Relaxed structures: CrBO3

In CrBO3, one O atom in 24 was replaced by H, N or P. All runs used one cell of 40 atoms, in which the atoms and the lattice relaxed.

CrBO3 (R-3c), spin-polarized, relaxed in r2SCAN (VASP):
{"group": "R-3c", "cell": {"a": 4.587, "c": 14.279}, "sites": [["B", "6a", 0, 0, 0.25], ["Cr", "6b", 0, 0, 0], ["O", "18e", 0, 0.3004, 0.75]]}

H substituting for O in CrBO3 (R-3c), 1 in 24, spin-polarized, relaxed in r2SCAN (VASP):
40
Lattice="-4.587 -2.6312 4.7734 4.587 -2.6312 4.7734 0 5.3477 4.8206" pbc="T T T"
Cr 2.281 -1.304 2.387
O 0.685 -1.18 3.565
O -1.381 0.018 3.59
B -0.001 0.015 3.587
O 0.689 1.213 3.603
Cr -4.582 -2.625 4.773
Cr -0.021 -2.619 4.808
Cr 2.294 1.354 4.803
O -2.999 -2.494 5.962
O 1.613 -2.485 5.989
B -2.316 -1.294 5.979
O -0.949 -1.294 5.979
B 2.303 -1.294 5.979
O 3.685 -1.294 5.979
O -2.999 -0.095 5.995
O 1.613 -0.104 5.968
O -0.707 1.511 5.973
B -0.015 2.697 6
O -0.693 3.898 5.994
O 1.365 2.667 6.059
Cr -0.021 0.03 7.149
Cr 2.294 -3.942 7.154
Cr -4.582 0.037 7.184
O 0.689 -3.802 8.354
O -1.381 -2.607 8.367
B -0.001 -2.603 8.37
O 0.685 -1.408 8.392
O -1.593 0.196 8.416
O 2.969 0.182 8.383
O -3.675 1.38 8.389
B -2.293 1.38 8.389
H 1.091 1.38 8.389
B 2.346 1.38 8.389
O -1.593 2.564 8.362
O 2.969 2.578 8.395
Cr 2.281 -1.285 9.57
O 1.365 0.092 10.718
O -0.693 -1.138 10.783
B -0.015 0.062 10.777
O -0.707 1.248 10.804

H substituting for O in CrBO3 (R-3c), 1 in 24, spin-polarized, relaxed in PBEsol (Quantum ESPRESSO):
40
Lattice="-4.5688 -2.622 4.7388 4.5688 -2.622 4.7388 0 5.3273 4.7848" pbc="T T T"
Cr 2.272 -1.3 2.369
O 0.685 -1.184 3.544
O -1.385 0.018 3.564
B -0.002 0.015 3.562
O 0.69 1.215 3.577
Cr -4.564 -2.619 4.737
Cr -0.012 -2.612 4.771
Cr 2.286 1.349 4.766
O -2.99 -2.492 5.921
O 1.602 -2.484 5.942
B -2.305 -1.29 5.935
O -0.933 -1.29 5.935
B 2.294 -1.29 5.935
O 3.677 -1.29 5.935
O -2.99 -0.089 5.949
O 1.602 -0.097 5.928
O -0.705 1.493 5.936
B -0.013 2.684 5.96
O 1.371 2.655 6.015
O -0.693 3.886 5.952
Cr 2.286 -3.929 7.105
Cr -4.564 0.038 7.133
Cr -0.012 0.032 7.099
O 0.69 -3.795 8.293
O -1.385 -2.599 8.306
B -0.002 -2.595 8.308
O 0.685 -1.396 8.326
O -1.578 0.185 8.345
O 2.955 0.174 8.323
O -3.664 1.373 8.327
B -2.278 1.373 8.327
H 1.045 1.373 8.327
B 2.325 1.373 8.327
O -1.578 2.562 8.31
O 2.955 2.573 8.331
Cr 2.272 -1.281 9.501
O 1.371 0.092 10.64
O -0.693 -1.139 10.702
B -0.013 0.063 10.695
O -0.705 1.254 10.719

N substituting for O in CrBO3 (R-3c), 1 in 24, spin-polarized, relaxed in r2SCAN (VASP):
40
Lattice="-4.5985 -2.6515 4.7511 4.5985 -2.6515 4.7511 0 5.285 4.741" pbc="T T T"
O 0.695 -1.201 3.566
O -1.378 -0.01 3.558
B 0 -0.012 3.568
O 0.69 1.182 3.566
Cr -2.298 1.306 4.746
Cr -4.592 -2.644 4.752
Cr 2.296 1.313 4.753
O -2.989 -2.52 5.942
O 1.609 -2.526 5.93
B -2.28 -1.33 5.936
O -0.911 -1.33 5.936
B 2.293 -1.33 5.936
O 3.674 -1.33 5.936
O -2.989 -0.141 5.931
O 1.609 -0.134 5.943
O -0.698 1.45 5.933
B -0.007 2.641 5.934
O -0.688 3.837 5.93
O 1.374 2.63 5.954
Cr -2.298 -3.967 7.127
Cr 2.296 -3.974 7.12
Cr -4.592 -0.016 7.12
Cr 0.011 0.034 7.156
O 0.69 -3.843 8.307
O -1.378 -2.651 8.315
B 0 -2.649 8.305
O 0.695 -1.459 8.307
O -1.623 0.118 8.311
O 3.009 0.118 8.329
O -3.684 1.312 8.307
B -2.306 1.312 8.307
N 0.864 1.312 8.307
B 2.33 1.312 8.307
O -1.623 2.507 8.303
O 3.009 2.506 8.284
Cr 0.011 2.59 9.457
O -0.688 -1.212 10.683
B -0.007 -0.017 10.679
O 1.374 -0.006 10.66
O -0.698 1.175 10.681

N substituting for O in CrBO3 (R-3c), 1 in 24, spin-polarized, relaxed in PBEsol (Quantum ESPRESSO):
40
Lattice="-4.5799 -2.6445 4.7176 4.5799 -2.6445 4.7176 0 5.2592 4.701" pbc="T T T"
Cr 0.003 2.624 2.351
O 0.698 -1.207 3.54
O -1.381 -0.013 3.532
B 0 -0.014 3.542
O 0.69 1.182 3.539
Cr -4.577 -2.638 4.717
Cr -2.287 1.299 4.712
Cr 2.288 1.305 4.717
O -2.977 -2.521 5.899
O 1.595 -2.53 5.885
B -2.264 -1.33 5.893
O -0.891 -1.33 5.893
B 2.28 -1.33 5.893
O 3.664 -1.33 5.893
O -2.977 -0.139 5.887
O 1.595 -0.13 5.901
O -0.693 1.43 5.89
B -0.001 2.626 5.889
O 1.383 2.622 5.892
O -0.688 3.822 5.884
Cr -2.287 -3.958 7.074
Cr 0.02 0.043 7.125
O 0.69 -3.842 8.247
B 0 -2.646 8.243
O 0.698 -1.453 8.246
O -1.615 0.103 8.246
O -3.679 1.3 8.243
B -2.3 1.3 8.243
N 0.836 1.3 8.243
B 2.298 1.3 8.243
O -1.615 2.497 8.241
O 2.992 2.495 8.224
O -1.381 -2.647 8.254
O 2.992 0.105 8.263
Cr 0.02 2.557 9.362
O -0.688 -1.222 10.603
B -0.001 -0.026 10.598
O 1.383 -0.023 10.594
O -0.693 1.17 10.597
Cr 2.288 1.295 11.77

P substituting for O in CrBO3 (R-3c), 1 in 24, spin-polarized, relaxed in r2SCAN (VASP):
40
Lattice="-4.6632 -2.6024 4.7669 4.6632 -2.6024 4.7669 0 5.4326 4.8941" pbc="T T T"
Cr 2.323 -1.296 2.423
O 0.684 -1.11 3.62
O -1.394 0.074 3.599
B -0.005 0.08 3.606
O 0.717 1.259 3.616
Cr -4.61 -2.593 4.799
Cr 2.322 1.409 4.826
Cr -0.088 -2.518 4.862
O -3.073 -2.449 6.03
O 1.637 -2.429 5.984
B -2.402 -1.244 5.99
O -1.048 -1.244 5.99
B 2.349 -1.244 5.99
O 3.739 -1.244 5.99
O 1.637 -0.06 5.997
O -3.073 -0.039 5.951
O -0.736 1.565 5.966
B -0.027 2.759 6.032
O 1.368 2.762 6.054
O -0.708 3.963 6.087
Cr -0.088 0.03 7.119
Cr 2.322 -3.898 7.155
Cr -4.61 0.105 7.182
O 0.717 -3.747 8.365
O -1.394 -2.562 8.382
B -0.005 -2.568 8.375
O 0.684 -1.378 8.361
O 3.237 0.24 8.443
O -1.686 0.26 8.375
O -3.729 1.472 8.438
B -2.352 1.472 8.438
P 0.851 1.472 8.438
B 2.67 1.472 8.438
O 3.237 2.704 8.432
O -1.686 2.684 8.5
Cr 2.323 -1.193 9.558
O -0.708 -1.019 10.788
B -0.027 0.185 10.843
O 1.368 0.182 10.821
O -0.736 1.379 10.909

P substituting for O in CrBO3 (R-3c), 1 in 24, spin-polarized, relaxed in PBEsol (Quantum ESPRESSO):
40
Lattice="-4.6441 -2.5911 4.7246 4.6441 -2.5911 4.7246 0 5.4142 4.8535" pbc="T T T"
Cr 2.31 -1.294 2.406
O 0.682 -1.105 3.596
O -1.402 0.077 3.566
B -0.011 0.086 3.578
O 0.714 1.266 3.587
Cr -4.591 -2.585 4.758
Cr -0.08 -2.513 4.807
Cr 2.311 1.407 4.787
O 1.627 -2.425 5.921
B -2.389 -1.238 5.938
O -1.029 -1.238 5.938
B 2.34 -1.238 5.938
O 3.734 -1.238 5.938
O -3.063 -0.031 5.896
O -0.738 1.551 5.915
O -3.063 -2.444 5.98
O 1.627 -0.05 5.955
B -0.025 2.745 5.99
O 1.374 2.75 6.003
O -0.705 3.954 6.043
Cr 2.311 -3.882 7.089
Cr -0.08 0.038 7.069
Cr -4.591 0.11 7.118
O 0.714 -3.741 8.289
O -1.402 -2.552 8.31
B -0.011 -2.561 8.298
O 0.682 -1.37 8.28
O -1.674 0.255 8.298
O 3.227 0.235 8.367
O -3.719 1.47 8.365
B -2.34 1.47 8.365
P 0.832 1.47 8.365
B 2.66 1.47 8.365
O -1.674 2.684 8.432
O 3.227 2.704 8.362
Cr 2.31 -1.181 9.47
O -0.705 -1.015 10.687
B -0.025 0.194 10.739
O 1.374 0.189 10.727
O -0.738 1.388 10.814
